Relaxed structures: NiSi2

One point defect at a time was put into NiSi2: Si vacancy; Ni vacancy. The perfect cell has 24 atoms. Its lattice was held, and the atoms relaxed.

A neutral Si vacancy in NiSi2 (Fm-3m), 24-atom cell, relaxed in r2SCAN (VASP):
{"group": "F-43m", "cell": {"a": 10.762}, "sites": [["Ni", "16e", 0.1223, 0.1223, 0.6223], ["Ni", "16e", 0.1254, 0.1254, 0.1254], ["Si", "4a", 0, 0, 0], ["Si", "4b", 0, 0, 0.5], ["Si", "4c", 0.25, 0.25, 0.25], ["Si", "24f", 0, 0, 0.2505], ["Si", "24g", 0.0054, 0.25, 0.75]]}

A neutral Ni vacancy in NiSi2 (Fm-3m), 24-atom cell, relaxed in r2SCAN (VASP):
{"group": "I-42m", "cell": {"a": 7.61, "c": 10.762}, "sites": [["Ni", "2a", 0, 0, 0], ["Ni", "4c", 0, 0.5, 0], ["Ni", "8i", 0.2392, 0.2392, 0.7412], ["Si", "16j", 0.0023, 0.2501, 0.1255], ["Si", "16j", 0.012, 0.2422, 0.3795]]}
